Relaxed structures: SnO2

In SnO2, a fraction x of the Sn atoms was replaced by Zr. Every composition used one cell of 12 atoms with 4 of these sites, and the atoms and the lattice relaxed.

ZrSn3O8 (Immm), relaxed in HSE06 (VASP):
{"group": "Immm", "cell": {"a": 6.42, "b": 6.755, "c": 6.788}, "sites": [["O", "4i", 0, 0, 0.3068], ["O", "4j", 0, 0.5, 0.1933], ["O", "8n", 0.2467, 0.3045, 0.5], ["Sn", "2b", 0, 0.5, 0.5], ["Sn", "4f", 0.2482, 0, 0.5], ["Zr", "2a", 0, 0, 0]]}

ZrSn3O8 (Immm), relaxed in PBEsol (VASP):
{"group": "Immm", "cell": {"a": 6.454, "b": 6.77, "c": 6.805}, "sites": [["O", "4i", 0, 0, 0.3061], ["O", "4j", 0, 0.5, 0.1934], ["O", "8n", 0.2479, 0.3051, 0.5], ["Sn", "2b", 0, 0.5, 0.5], ["Sn", "4f", 0.2478, 0, 0.5], ["Zr", "2a", 0, 0, 0]]}

ZrSnO4 (I41md), relaxed in HSE06 (VASP):
{"group": "I4_1md", "cell": {"a": 6.8, "c": 6.464}, "sites": [["O", "8b", 0, 0.1943, 0.0036], ["O", "8b", 0, 0.1949, 0.4963], ["Sn", "4a", 0, 0, 0.2484], ["Zr", "4a", 0, 0, 0.7518]]}

ZrSnO4 (I41md), relaxed in PBEsol (VASP):
{"group": "I4_1md", "cell": {"a": 6.808, "c": 6.487}, "sites": [["O", "8b", 0, 0.1946, 0.4975], ["O", "8b", 0, 0.1946, 0.0024], ["Sn", "4a", 0, 0, 0.2481], ["Zr", "4a", 0, 0, 0.7521]]}

Zr3SnO8 (Immm), relaxed in HSE06 (VASP):
{"group": "Immm", "cell": {"a": 6.475, "b": 6.819, "c": 6.86}, "sites": [["O", "4g", 0, 0.1943, 0], ["O", "4h", 0, 0.3042, 0.5], ["O", "8m", 0.2462, 0, 0.3064], ["Sn", "2c", 0, 0, 0.5], ["Zr", "2d", 0, 0.5, 0], ["Zr", "4e", 0.2487, 0, 0]]}

Zr3SnO8 (Immm), relaxed in PBEsol (VASP):
{"group": "Immm", "cell": {"a": 6.476, "b": 6.823, "c": 6.865}, "sites": [["O", "4g", 0, 0.1944, 0], ["O", "4h", 0, 0.3046, 0.5], ["O", "8m", 0.2472, 0, 0.3057], ["Sn", "2c", 0, 0, 0.5], ["Zr", "2d", 0, 0.5, 0], ["Zr", "4e", 0.2485, 0, 0]]}
